Relaxed structures: PdGeS2Se

Biaxial strain was applied to PdGeS2Se in the (010) plane. Positive strain is tensile. Indices refer to the conventional cell of the ordered crystal (C2/m). The atoms and the rest of the lattice relaxed, so that the only stress is the imposed one.

PdGeS2Se (C2/m), relaxed in rev-vdW-DF2 (VASP):
{"group": "C2/m", "cell": {"a": 14.34, "b": 3.53, "c": 9.308, "beta": 107.51}, "sites": [["Ge", "4i", 0.0846, 0.5, 0.8127], ["Pd", "4i", 0.1189, 0, 0.4834], ["S", "4i", 0.1303, 0, 0.971], ["S", "4i", 0.1766, 0.5, 0.6544], ["Se", "4i", 0.0909, 0.5, 0.2923]]}

PdGeS2Se (C2/m), -0.75% biaxial strain in the (010) plane, relaxed in r2SCAN+rVV10 (VASP):
{"group": "C2/m", "cell": {"a": 14.214, "b": 3.51, "c": 9.293, "beta": 107.53}, "sites": [["Ge", "4i", 0.0844, 0.5, 0.8122], ["Pd", "4i", 0.1181, 0, 0.483], ["S", "4i", 0.1297, 0, 0.968], ["S", "4i", 0.1751, 0.5, 0.6542], ["Se", "4i", 0.09, 0.5, 0.2924]]}

PdGeS2Se (C2/m), -0.75% biaxial strain in the (010) plane, relaxed in rev-vdW-DF2 (VASP):
{"group": "C2/m", "cell": {"a": 14.234, "b": 3.538, "c": 9.238, "beta": 107.49}, "sites": [["Ge", "4i", 0.0846, 0.5, 0.8148], ["Pd", "4i", 0.1191, 0, 0.4832], ["S", "4i", 0.1307, 0, 0.9738], ["S", "4i", 0.1768, 0.5, 0.6549], ["Se", "4i", 0.0919, 0.5, 0.2913]]}

PdGeS2Se (C2/m), +0.75% biaxial strain in the (010) plane, relaxed in r2SCAN+rVV10 (VASP):
{"group": "C2/m", "cell": {"a": 14.429, "b": 3.497, "c": 9.433, "beta": 107.53}, "sites": [["Ge", "4i", 0.0847, 0.5, 0.8079], ["Pd", "4i", 0.1174, 0, 0.4833], ["S", "4i", 0.1289, 0, 0.9623], ["S", "4i", 0.1746, 0.5, 0.6527], ["Se", "4i", 0.0877, 0.5, 0.2944]]}

PdGeS2Se (C2/m), +0.75% biaxial strain in the (010) plane, relaxed in rev-vdW-DF2 (VASP):
{"group": "C2/m", "cell": {"a": 14.45, "b": 3.524, "c": 9.378, "beta": 107.49}, "sites": [["Ge", "4i", 0.0846, 0.5, 0.8105], ["Pd", "4i", 0.1185, 0, 0.4832], ["S", "4i", 0.1299, 0, 0.9679], ["S", "4i", 0.1761, 0.5, 0.6532], ["Se", "4i", 0.0898, 0.5, 0.2931]]}

PdGeS2Se (C2/m), +1.5% biaxial strain in the (010) plane, relaxed in r2SCAN+rVV10 (VASP):
{"group": "C2/m", "cell": {"a": 14.536, "b": 3.492, "c": 9.503, "beta": 107.53}, "sites": [["Ge", "4i", 0.0844, 0.5, 0.8058], ["Pd", "4i", 0.1169, 0, 0.4834], ["S", "4i", 0.1283, 0, 0.9594], ["S", "4i", 0.1738, 0.5, 0.6518], ["Se", "4i", 0.0869, 0.5, 0.2955]]}

PdGeS2Se (C2/m), +1.5% biaxial strain in the (010) plane, relaxed in rev-vdW-DF2 (VASP):
{"group": "C2/m", "cell": {"a": 14.557, "b": 3.518, "c": 9.448, "beta": 107.49}, "sites": [["Ge", "4i", 0.0845, 0.5, 0.8084], ["Pd", "4i", 0.1181, 0, 0.4835], ["S", "4i", 0.1293, 0, 0.965], ["S", "4i", 0.1755, 0.5, 0.6525], ["Se", "4i", 0.0888, 0.5, 0.2942]]}

PdGeS2Se (C2/m), +1.5% biaxial strain in the (010) plane, other dimensions held, relaxed in r2SCAN+rVV10 (VASP):
{"group": "C2/m", "cell": {"a": 14.536, "b": 3.503, "c": 9.503, "beta": 107.53}, "sites": [["Ge", "4i", 0.0845, 0.5, 0.8053], ["Pd", "4i", 0.1168, 0, 0.4828], ["S", "4i", 0.1284, 0, 0.9585], ["S", "4i", 0.1736, 0.5, 0.6508], ["Se", "4i", 0.0868, 0.5, 0.2953]]}

PdGeS2Se (C2/m), +1.5% biaxial strain in the (010) plane, other dimensions held, relaxed in rev-vdW-DF2 (VASP):
{"group": "C2/m", "cell": {"a": 14.557, "b": 3.53, "c": 9.448, "beta": 107.49}, "sites": [["Ge", "4i", 0.0844, 0.5, 0.808], ["Pd", "4i", 0.1181, 0, 0.4832], ["S", "4i", 0.1293, 0, 0.9642], ["S", "4i", 0.1752, 0.5, 0.6517], ["Se", "4i", 0.089, 0.5, 0.2944]]}
